Relaxed structures: Ti3Nb2CN4

One point defect at a time was put into Ti3Nb2CN4: C vacancy; Ti vacancy (site 3 of 3); Nb vacancy (next to 4 C and 2 N). The perfect cell has 50 atoms. Its lattice was held, and the atoms relaxed.

Ti3Nb2CN4 (I4mm), relaxed in r2SCAN:
{"group": "I4mm", "cell": {"a": 3.064, "c": 21.617}, "sites": [["C", "2a", 0, 0, 0.5036], ["N", "2a", 0, 0, 0.1031], ["N", "2a", 0, 0, 0.2975], ["N", "2a", 0, 0, 0.6997], ["N", "2a", 0, 0, 0.8959], ["Nb", "2a", 0, 0, 0.0009], ["Nb", "2a", 0, 0, 0.401], ["Ti", "2a", 0, 0, 0.2006], ["Ti", "2a", 0, 0, 0.6022], ["Ti", "2a", 0, 0, 0.7954]]}

Ti3Nb2CN4 (I4mm), relaxed in PBEsol:
{"group": "I4mm", "cell": {"a": 3.045, "c": 21.448}, "sites": [["C", "2a", 0, 0, 0.5032], ["N", "2a", 0, 0, 0.103], ["N", "2a", 0, 0, 0.2974], ["N", "2a", 0, 0, 0.6998], ["N", "2a", 0, 0, 0.8965], ["Nb", "2a", 0, 0, 0.0014], ["Nb", "2a", 0, 0, 0.4], ["Ti", "2a", 0, 0, 0.2006], ["Ti", "2a", 0, 0, 0.6023], ["Ti", "2a", 0, 0, 0.7959]]}

A neutral C vacancy in Ti3Nb2CN4 (I4mm), 50-atom cell, relaxed in r2SCAN:
{"group": "I4", "cell": {"a": 6.851, "c": 21.617}, "sites": [["C", "8c", 0.0998, 0.3011, 0.6032], ["N", "2a", 0, 0, 0.3003], ["N", "2a", 0, 0, 0.4963], ["N", "2a", 0, 0, 0.7035], ["N", "2a", 0, 0, 0.8967], ["N", "8c", 0.1005, 0.3, 0.7998], ["N", "8c", 0.1008, 0.2999, 0.3977], ["N", "8c", 0.1015, 0.299, 0.2029], ["N", "8c", 0.1048, 0.2964, 0.9963], ["Nb", "2a", 0, 0, 0.602], ["Nb", "2a", 0, 0, 0.9973], ["Nb", "8c", 0.0964, 0.3067, 0.5009], ["Nb", "8c", 0.1019, 0.3041, 0.101], ["Ti", "2a", 0, 0, 0.2071], ["Ti", "2a", 0, 0, 0.3949], ["Ti", "2a", 0, 0, 0.8002], ["Ti", "8c", 0.0994, 0.3013, 0.8962], ["Ti", "8c", 0.1008, 0.3022, 0.3001], ["Ti", "8c", 0.1023, 0.304, 0.7016]]}

A neutral C vacancy in Ti3Nb2CN4 (I4mm), 50-atom cell, relaxed in PBEsol:
{"group": "I4", "cell": {"a": 6.808, "c": 21.448}, "sites": [["C", "8c", 0.0998, 0.3015, 0.6029], ["N", "2a", 0, 0, 0.3002], ["N", "2a", 0, 0, 0.4964], ["N", "2a", 0, 0, 0.7034], ["N", "2a", 0, 0, 0.8963], ["N", "8c", 0.1003, 0.3, 0.7999], ["N", "8c", 0.1007, 0.2996, 0.3976], ["N", "8c", 0.1014, 0.2986, 0.2027], ["N", "8c", 0.1039, 0.2966, 0.997], ["Nb", "2a", 0, 0, 0.6021], ["Nb", "2a", 0, 0, 0.9957], ["Nb", "8c", 0.0971, 0.3054, 0.5001], ["Nb", "8c", 0.1027, 0.3045, 0.1013], ["Ti", "2a", 0, 0, 0.2072], ["Ti", "2a", 0, 0, 0.3951], ["Ti", "2a", 0, 0, 0.8002], ["Ti", "8c", 0.099, 0.3013, 0.8967], ["Ti", "8c", 0.1006, 0.3018, 0.3001], ["Ti", "8c", 0.1018, 0.3037, 0.7019]]}

A neutral Ti vacancy (site 3 of 3) in Ti3Nb2CN4 (I4mm), 50-atom cell, relaxed in r2SCAN:
{"group": "I4", "cell": {"a": 6.851, "c": 21.617}, "sites": [["C", "2a", 0, 0, 0.302], ["C", "8c", 0.0994, 0.2998, 0.8023], ["N", "2a", 0, 0, 0.0976], ["N", "2a", 0, 0, 0.4972], ["N", "2a", 0, 0, 0.6965], ["N", "2a", 0, 0, 0.9048], ["N", "8c", 0.0966, 0.3016, 0.196], ["N", "8c", 0.1001, 0.3004, 0.4036], ["N", "8c", 0.1002, 0.2985, 0.0006], ["N", "8c", 0.1024, 0.3141, 0.5973], ["Nb", "2a", 0, 0, 0.201], ["Nb", "2a", 0, 0, 0.8029], ["Nb", "8c", 0.0981, 0.2985, 0.3011], ["Nb", "8c", 0.099, 0.291, 0.6974], ["Ti", "2a", 0, 0, 0.0021], ["Ti", "2a", 0, 0, 0.3989], ["Ti", "8c", 0.0938, 0.2898, 0.5029], ["Ti", "8c", 0.1017, 0.2999, 0.9027], ["Ti", "8c", 0.1203, 0.3065, 0.0963]]}

A neutral Ti vacancy (site 3 of 3) in Ti3Nb2CN4 (I4mm), 50-atom cell, relaxed in PBEsol:
{"group": "I4", "cell": {"a": 6.808, "c": 21.448}, "sites": [["C", "2a", 0, 0, 0.3017], ["C", "8c", 0.0996, 0.2996, 0.8022], ["N", "2a", 0, 0, 0.0977], ["N", "2a", 0, 0, 0.4979], ["N", "2a", 0, 0, 0.6965], ["N", "2a", 0, 0, 0.9045], ["N", "8c", 0.0971, 0.3016, 0.1964], ["N", "8c", 0.0999, 0.3001, 0.4034], ["N", "8c", 0.1002, 0.299, 0.0006], ["N", "8c", 0.1017, 0.3124, 0.5974], ["Nb", "2a", 0, 0, 0.1998], ["Nb", "2a", 0, 0, 0.8029], ["Nb", "8c", 0.0986, 0.299, 0.3014], ["Nb", "8c", 0.0992, 0.2924, 0.6971], ["Ti", "2a", 0, 0, 0.0018], ["Ti", "2a", 0, 0, 0.3996], ["Ti", "8c", 0.0947, 0.2912, 0.5026], ["Ti", "8c", 0.1008, 0.2998, 0.9028], ["Ti", "8c", 0.1173, 0.305, 0.0966]]}

A neutral Nb vacancy (next to 4 C and 2 N) in Ti3Nb2CN4 (I4mm), 50-atom cell, relaxed in r2SCAN:
{"group": "I4", "cell": {"a": 6.851, "c": 21.617}, "sites": [["C", "2a", 0, 0, 0.5012], ["C", "8c", 0.097, 0.2994, 0.0028], ["N", "2a", 0, 0, 0.1066], ["N", "2a", 0, 0, 0.2974], ["N", "2a", 0, 0, 0.698], ["N", "2a", 0, 0, 0.8947], ["N", "8c", 0.0959, 0.304, 0.3974], ["N", "8c", 0.1001, 0.2996, 0.6028], ["N", "8c", 0.1002, 0.2996, 0.7972], ["N", "8c", 0.1002, 0.3005, 0.2003], ["Nb", "2a", 0, 0, 0.3966], ["Nb", "8c", 0.1, 0.2899, 0.9037], ["Nb", "8c", 0.1155, 0.3026, 0.5016], ["Ti", "2a", 0, 0, 0.2035], ["Ti", "2a", 0, 0, 0.6031], ["Ti", "2a", 0, 0, 0.7934], ["Ti", "8c", 0.0899, 0.2922, 0.2969], ["Ti", "8c", 0.0937, 0.2931, 0.6996], ["Ti", "8c", 0.0939, 0.2887, 0.0989]]}

A neutral Nb vacancy (next to 4 C and 2 N) in Ti3Nb2CN4 (I4mm), 50-atom cell, relaxed in PBEsol:
{"group": "I4", "cell": {"a": 6.808, "c": 21.448}, "sites": [["C", "2a", 0, 0, 0.5016], ["C", "8c", 0.0972, 0.297, 0.0023], ["N", "2a", 0, 0, 0.1059], ["N", "2a", 0, 0, 0.2979], ["N", "2a", 0, 0, 0.6983], ["N", "2a", 0, 0, 0.8959], ["N", "8c", 0.0969, 0.3034, 0.3978], ["N", "8c", 0.0994, 0.2991, 0.7972], ["N", "8c", 0.0997, 0.2997, 0.6026], ["N", "8c", 0.0998, 0.3, 0.2001], ["Nb", "2a", 0, 0, 0.3975], ["Nb", "8c", 0.1001, 0.2915, 0.9022], ["Nb", "8c", 0.1121, 0.3024, 0.5018], ["Ti", "2a", 0, 0, 0.2031], ["Ti", "2a", 0, 0, 0.602], ["Ti", "2a", 0, 0, 0.7946], ["Ti", "8c", 0.0928, 0.295, 0.2971], ["Ti", "8c", 0.0946, 0.29, 0.0997], ["Ti", "8c", 0.0959, 0.2962, 0.6996]]}
